Relaxed structures: Ni2GeSi

Superlattices of Ni2GeSi and Co2GeSi were built with (100) interfaces. Each has n planes of Ni and then n of Co, and n was varied. Indices refer to the conventional cell of the ordered crystal (P21/m). Each stands free: its atoms and lattice relaxed, so the two kinds of layer share one in-plane lattice. The two pure crystals are given unstrained, in the same structure.

CoNiGeSi (P21/m), 1 + 1 superlattice, relaxed in PBE (VASP):
{"group": "P2_1/m", "cell": {"a": 5.216, "b": 3.309, "c": 5.933, "beta": 90.44}, "sites": [["Co", "2e", 0.4915, 0.75, 0.6873], ["Ge", "2e", 0.3148, 0.75, 0.0785], ["Ni", "2e", 0.0024, 0.25, 0.2109], ["Si", "2e", 0.1991, 0.25, 0.5756]]}

Co2GeSi (P21/m), spin-polarized, relaxed in PBE (VASP):
{"group": "P2_1/m", "cell": {"a": 5.362, "b": 3.051, "c": 6.094, "beta": 90.15}, "sites": [["Co", "2e", 0.0002, 0.75, 0.2111], ["Co", "2e", 0.4937, 0.25, 0.6888], ["Ge", "2e", 0.3031, 0.25, 0.0649], ["Si", "2e", 0.1875, 0.75, 0.5612]]}
